Relaxed structures: C

The amount of N in C was varied, by putting it in place of one C atom in cells of 54, 32 and 16 atoms. In each cell the atoms and the lattice relaxed.

N substituting for C in C (Fd-3m), 1.85% N, relaxed in PBEsol:
{"group": "F-43m", "cell": {"a": 10.673}, "sites": [["C", "4c", 0.25, 0.25, 0.25], ["C", "16e", 0.0832, 0.0832, 0.5832], ["C", "16e", 0.086, 0.086, 0.914], ["C", "16e", 0.1666, 0.1666, 0.6666], ["C", "16e", 0.1666, 0.1666, 0.3334], ["C", "24f", 0, 0, 0.3334], ["C", "24g", 0.0836, 0.25, 0.75], ["C", "48h", 0.0002, 0.1664, 0.1664], ["C", "48h", 0.0834, 0.0834, 0.2498], ["N", "4a", 0, 0, 0]]}

N substituting for C in C (Fd-3m), 3.12% N, relaxed in PBEsol:
{"group": "I-43m", "cell": {"a": 7.12}, "sites": [["C", "6b", 0, 0, 0.5], ["C", "8c", 0.1288, 0.1288, 0.1288], ["C", "24g", 0.0003, 0.2498, 0.7502], ["C", "24g", 0.1248, 0.1248, 0.6256], ["N", "2a", 0, 0, 0]]}

N substituting for C in C (Fd-3m), 6.25% N, relaxed in PBEsol:
{"group": "F-43m", "cell": {"a": 7.135}, "sites": [["C", "4b", 0, 0, 0.5], ["C", "16e", 0.1251, 0.1251, 0.3749], ["C", "16e", 0.1297, 0.1297, 0.8703], ["C", "24g", 0.0001, 0.25, 0.25], ["N", "4a", 0, 0, 0]]}
